Relaxed structures: Ga3PAs2

The P and As atoms of Ga3PAs2 were arranged in different patterns on the sites that they share. All patterns used one cell of 12 atoms with 6 of these sites, and the atoms and the lattice relaxed.

Ga3PAs2 (Cm), Imm2 order, relaxed in PBEsol (VASP):
{"group": "Cm", "cell": {"a": 6.839, "b": 11.844, "c": 3.947, "beta": 125.25}, "sites": [["As", "4b", 0.2495, 0.166, 0.2495], ["Ga", "2a", 0.4885, 0.5, 0.9884], ["Ga", "4b", 0.0058, 0.338, 0.0058], ["P", "2a", 0.251, 0.5, 0.251]]}
